Relaxed structures: Y5Ge3

In Y5Ge3, every Ge atom was replaced by Si or Sn. Each began in the structure of Y5Ge3, and the atoms and the lattice relaxed within its symmetry.

Y5Si3 (P63/mcm), held on the lattice of Y5Ge3, relaxed in r2SCAN (VASP):
{"group": "P6_3/mcm", "cell": {"a": 8.494, "c": 6.437}, "sites": [["Si", "6g", 0, 0.3935, 0.75], ["Y", "4d", "1/3", "2/3", 0], ["Y", "6g", 0, 0.2438, 0.25]]}

Y5Si3 (P63/mcm), held on the lattice of Y5Ge3, relaxed in PBEsol (GPAW):
{"group": "P6_3/mcm", "cell": {"a": 8.42, "c": 6.33}, "sites": [["Si", "6g", 0, 0.3944, 0.75], ["Y", "4d", "1/3", "2/3", 0], ["Y", "6g", 0, 0.2442, 0.25]]}
